Relaxed structures: In3P2As

The P and As atoms of In3P2As were arranged in different patterns on the sites that they share. All patterns used one cell of 12 atoms with 6 of these sites, and the atoms and the lattice relaxed.

In3P2As (Cm), Cm order with 50% unlike pairs, relaxed in r2SCAN (VASP):
{"group": "Cm", "cell": {"a": 15.652, "b": 4.216, "c": 10.057, "beta": 105.69}, "sites": [["As", "2a", 0.18, 0, 0.4879], ["As", "2a", 0.2359, 0, 0.096], ["In", "2a", 0.0532, 0, 0.6158], ["In", "2a", 0.1071, 0, 0.2193], ["In", "2a", 0.2219, 0.5, 0.9363], ["In", "2a", 0.282, 0.5, 0.5569], ["In", "2a", 0.3914, 0, 0.2815], ["In", "2a", 0.4439, 0, 0.8906], ["P", "2a", 0.0121, 0.5, 0.1524], ["P", "2a", 0.0673, 0.5, 0.7652], ["P", "2a", 0.3488, 0.5, 0.8189], ["P", "2a", 0.4044, 0.5, 0.4313]]}

In3P2As (Cm), Cm order with 50% unlike pairs, relaxed in PBEsol (Quantum ESPRESSO):
{"group": "Cm", "cell": {"a": 15.573, "b": 4.197, "c": 10.007, "beta": 105.68}, "sites": [["As", "2a", 0.1799, 0, 0.488], ["As", "2a", 0.236, 0, 0.0959], ["In", "2a", 0.053, 0, 0.6163], ["In", "2a", 0.1069, 0, 0.2191], ["In", "2a", 0.222, 0.5, 0.9358], ["In", "2a", 0.2823, 0.5, 0.5567], ["In", "2a", 0.3916, 0, 0.2818], ["In", "2a", 0.4438, 0, 0.8907], ["P", "2a", 0.012, 0.5, 0.1524], ["P", "2a", 0.0672, 0.5, 0.7654], ["P", "2a", 0.3489, 0.5, 0.8187], ["P", "2a", 0.4045, 0.5, 0.4312]]}

In3P2As (Cm), Cm order with 50% unlike pairs, relaxed in PBEsol+D3 (SIESTA):
{"group": "Cm", "cell": {"a": 15.588, "b": 4.2, "c": 10.015, "beta": 105.73}, "sites": [["As", "2a", 0.1799, 0, 0.4882], ["As", "2a", 0.2359, 0, 0.0958], ["In", "2a", 0.0532, 0, 0.6161], ["In", "2a", 0.1071, 0, 0.2191], ["In", "2a", 0.2219, 0.5, 0.9357], ["In", "2a", 0.2822, 0.5, 0.5567], ["In", "2a", 0.3915, 0, 0.2816], ["In", "2a", 0.4438, 0, 0.8909], ["P", "2a", 0.0121, 0.5, 0.1526], ["P", "2a", 0.067, 0.5, 0.7653], ["P", "2a", 0.3489, 0.5, 0.8189], ["P", "2a", 0.4044, 0.5, 0.4311]]}

In3P2As (Cm), Cm order with 44% unlike pairs, relaxed in r2SCAN (VASP):
{"group": "Cm", "cell": {"a": 15.651, "b": 4.216, "c": 10.06, "beta": 105.71}, "sites": [["As", "2a", 0.0147, 0.5, 0.1514], ["As", "2a", 0.1823, 0, 0.4866], ["In", "2a", 0.0549, 0, 0.6127], ["In", "2a", 0.1161, 0, 0.2173], ["In", "2a", 0.2241, 0.5, 0.9421], ["In", "2a", 0.2829, 0.5, 0.5587], ["In", "2a", 0.3886, 0, 0.2805], ["In", "2a", 0.4446, 0, 0.8836], ["P", "2a", 0.0705, 0.5, 0.7639], ["P", "2a", 0.2394, 0, 0.0937], ["P", "2a", 0.349, 0.5, 0.8194], ["P", "2a", 0.404, 0.5, 0.4312]]}

In3P2As (Cm), Cm order with 44% unlike pairs, relaxed in PBEsol (Quantum ESPRESSO):
{"group": "Cm", "cell": {"a": 15.57, "b": 4.197, "c": 10.009, "beta": 105.71}, "sites": [["As", "2a", 0.0146, 0.5, 0.1515], ["As", "2a", 0.1823, 0, 0.4865], ["In", "2a", 0.0547, 0, 0.6129], ["In", "2a", 0.1164, 0, 0.2168], ["In", "2a", 0.2241, 0.5, 0.942], ["In", "2a", 0.283, 0.5, 0.5591], ["In", "2a", 0.3884, 0, 0.2809], ["In", "2a", 0.4445, 0, 0.8834], ["P", "2a", 0.0705, 0.5, 0.7639], ["P", "2a", 0.2396, 0, 0.0933], ["P", "2a", 0.3491, 0.5, 0.8196], ["P", "2a", 0.4039, 0.5, 0.4312]]}

In3P2As (Cm), Cm order with 44% unlike pairs, relaxed in PBEsol+D3 (SIESTA):
{"group": "Cm", "cell": {"a": 15.587, "b": 4.2, "c": 10.018, "beta": 105.75}, "sites": [["As", "2a", 0.0146, 0.5, 0.1515], ["As", "2a", 0.1823, 0, 0.4867], ["In", "2a", 0.0548, 0, 0.6127], ["In", "2a", 0.1164, 0, 0.2171], ["In", "2a", 0.224, 0.5, 0.9419], ["In", "2a", 0.283, 0.5, 0.5591], ["In", "2a", 0.3886, 0, 0.2807], ["In", "2a", 0.4445, 0, 0.8834], ["P", "2a", 0.0704, 0.5, 0.7638], ["P", "2a", 0.2395, 0, 0.0934], ["P", "2a", 0.349, 0.5, 0.8198], ["P", "2a", 0.4039, 0.5, 0.4311]]}

In3P2As (Cm), Cm order with 39% unlike pairs, relaxed in r2SCAN (VASP):
{"group": "Cm", "cell": {"a": 15.644, "b": 4.216, "c": 10.064, "beta": 105.7}, "sites": [["As", "2a", 0.181, 0, 0.4855], ["As", "2a", 0.4047, 0.5, 0.4288], ["In", "2a", 0.0575, 0, 0.6177], ["In", "2a", 0.1123, 0, 0.2152], ["In", "2a", 0.2238, 0.5, 0.9433], ["In", "2a", 0.281, 0.5, 0.5608], ["In", "2a", 0.3908, 0, 0.2698], ["In", "2a", 0.4458, 0, 0.8885], ["P", "2a", 0.0162, 0.5, 0.149], ["P", "2a", 0.0708, 0.5, 0.767], ["P", "2a", 0.2376, 0, 0.0934], ["P", "2a", 0.3496, 0.5, 0.8221]]}

In3P2As (Cm), Cm order with 39% unlike pairs, relaxed in PBEsol (Quantum ESPRESSO):
{"group": "Cm", "cell": {"a": 15.563, "b": 4.198, "c": 10.015, "beta": 105.7}, "sites": [["As", "2a", 0.1809, 0, 0.4853], ["As", "2a", 0.4046, 0.5, 0.4287], ["In", "2a", 0.0575, 0, 0.6182], ["In", "2a", 0.1123, 0, 0.2147], ["In", "2a", 0.2237, 0.5, 0.9433], ["In", "2a", 0.281, 0.5, 0.5614], ["In", "2a", 0.3909, 0, 0.2694], ["In", "2a", 0.4457, 0, 0.8886], ["P", "2a", 0.0163, 0.5, 0.1489], ["P", "2a", 0.0707, 0.5, 0.7671], ["P", "2a", 0.2377, 0, 0.0932], ["P", "2a", 0.3497, 0.5, 0.8225]]}

In3P2As (Cm), Cm order with 39% unlike pairs, relaxed in PBEsol+D3 (SIESTA):
{"group": "Cm", "cell": {"a": 15.581, "b": 4.201, "c": 10.021, "beta": 105.73}, "sites": [["As", "2a", 0.1809, 0, 0.4854], ["As", "2a", 0.4046, 0.5, 0.4287], ["In", "2a", 0.0575, 0, 0.6179], ["In", "2a", 0.1124, 0, 0.2149], ["In", "2a", 0.2238, 0.5, 0.9432], ["In", "2a", 0.2811, 0.5, 0.5612], ["In", "2a", 0.3909, 0, 0.2695], ["In", "2a", 0.4458, 0, 0.8885], ["P", "2a", 0.0163, 0.5, 0.1491], ["P", "2a", 0.0707, 0.5, 0.767], ["P", "2a", 0.2376, 0, 0.0932], ["P", "2a", 0.3497, 0.5, 0.8226]]}
